In12P6BiSb4As (Cm)

In12P6BiSb4As was derived from In2PSb (R3m; itself made from InP by substitution) by replacing 33.3% of the Sb by As in an ordered pattern, then replacing 50% of the As by Bi in an ordered pattern.

We optimised the atoms and lattice with plane-wave PBEsol in VASP, keeping the symmetry. For comparison we relaxed it with the machine-learned potential MACE-MPA-0.

Computing times, on virtual CPUs of a shared server
Method | k-points | One run
PBEsol (VASP) | 5×4×4 | 5.2 min on 16 CPUs
MACE-MPA-0 | n/a | under 1 s on 1 CPU
One run is the wall time to compute the 24-atom cell from scratch, at fixed geometry with those k-points, plus any analysis of its bands, orbitals and charges, which differs between methods.

The formation energy's elemental references include orthorhombic P.

Monoclinic, Cm (No. 8), with a = 14.554 Å, b = 13.085 Å, c = 7.555 Å, β = 100.0°
P 2a (0.1833, 0, 0.064), 2a (0.6930, 0, 0.563), 4b (0.1845, 0.1656, 0.560), 4b (0.1923, 0.3334, 0.066)
In 2a (0.0050, 0, 0.019), 2a (0.5159, 0, 0.496), 4b (0.0066, 0.1588, 0.497), 4b (0.0151, 0.3313, 0.005), 2a (0.2335, 0, 0.746), 2a (0.7490, 0, 0.250), 4b (0.2401, 0.1649, 0.247), 4b (0.2395, 0.3313, 0.746)
Bi 2a (0.4343, 0, 0.808)
As 2a (0.9357, 0, 0.314)
Sb 4b (0.4363, 0.1688, 0.311), 4b (0.4357, 0.3348, 0.813)

Property | PBEsol | MACE-MPA-0
Formation energy (eV/atom) | −0.083 | −0.125
Volume per atom (Å³) | 29.52 | 30.87
Bulk modulus (GPa) | n/a | 48

It has no band gap in PBEsol.

At 0 K, MACE-MPA-0 finds no imaginary vibration in a supercell of 48 atoms.